Relaxed structures: LaTaO4

Films of LaTaO4 with (001) faces were cut to different thicknesses. Each has the bulk's composition, and bare surfaces. The in-plane lattice was held at the bulk's, and all atoms relaxed.

LaTaO4 (P21/c), relaxed in LDA (Quantum ESPRESSO):
{"group": "P2_1/c", "cell": {"a": 7.534, "b": 5.491, "c": 7.737, "beta": 100.94}, "sites": [["La", "4e", 0.3455, 0.2289, 0.0971], ["O", "4e", 0.0556, 0.086, 0.7043], ["O", "4e", 0.1662, 0.6613, 0.5532], ["O", "4e", 0.3403, 0.5118, 0.8633], ["O", "4e", 0.3827, 0.5124, 0.3343], ["Ta", "4e", 0.1676, 0.7325, 0.3009]]}

The (001) surface of LaTaO4 (P21/c), 3.8 Å film, relaxed in LDA (Quantum ESPRESSO):
12
Lattice="7.5341 0 0 0 5.4914 0 0 0 15.9792" pbc="T T F"
O 0.549 3.499 6.37
La 1.857 1.551 7.021
O 3.989 0.176 7.194
O 6.849 0.497 7.439
O 3.823 2.673 7.419
Ta 5.234 1.408 7.976
Ta 0.134 4.154 8.003
O 6.053 3.242 8.54
O 1.545 5.419 8.56
O 1.379 2.922 8.785
La 3.511 4.296 8.958
O 4.819 0.753 9.609

The (001) surface of LaTaO4 (P21/c), 7.6 Å film, relaxed in LDA (Quantum ESPRESSO):
24
Lattice="7.5341 0 0 0 5.4914 0 0 0 19.78" pbc="T T F"
O 0.723 3.583 6.458
La 1.886 1.537 6.933
O 4.037 0.131 7.129
O 6.925 0.505 7.423
O 3.796 2.622 7.399
Ta 5.239 1.371 7.861
Ta 0.159 4.19 8.095
O 6.072 3.179 8.312
O 1.646 5.465 8.603
O 1.353 2.826 8.85
La 3.591 4.217 9.085
O 4.941 0.796 9.579
O 7.239 4.696 10.201
La 1.055 1.275 10.695
O 3.293 2.665 10.93
O 3 0.026 11.177
O 6.108 2.312 11.468
Ta 4.488 1.302 11.685
Ta 6.942 4.121 11.919
O 0.85 2.87 12.382
O 5.255 4.986 12.357
O 0.609 5.36 12.651
La 2.76 3.955 12.847
O 3.924 1.908 13.322

The (001) surface of LaTaO4 (P21/c), 11.4 Å film, relaxed in LDA (Quantum ESPRESSO):
36
Lattice="7.5341 0 0 0 5.4914 0 0 0 23.5809" pbc="T T F"
O 0.716 3.58 6.473
La 1.91 1.556 6.908
O 4.061 0.145 7.108
O 6.952 0.512 7.424
O 3.829 2.64 7.374
Ta 5.264 1.383 7.832
Ta 0.179 4.195 8.123
O 6.092 3.18 8.33
O 1.673 5.481 8.581
O 1.41 2.83 8.828
La 3.61 4.228 9.084
O 4.976 0.79 9.552
O 7.333 4.608 10.245
La 1.038 1.274 10.622
O 3.371 2.696 10.912
O 2.977 0.092 11.158
O 6.204 2.253 11.429
Ta 4.513 1.308 11.574
Ta 6.945 4.054 12.007
O 5.254 4.999 12.151
O 0.948 2.838 12.423
O 0.553 5.442 12.669
La 2.886 4.02 12.959
O 4.125 1.862 13.336
O 6.482 3.535 14.029
La 0.314 1.482 14.497
O 2.514 0.084 14.753
O 2.252 2.736 15
O 5.366 0.434 15.251
Ta 3.746 1.449 15.458
Ta 6.195 4.129 15.749
O 4.506 3.258 16.157
O 0.095 5.386 16.207
O 7.397 2.891 16.473
La 2.015 4.302 16.672
O 3.208 0.835 17.108
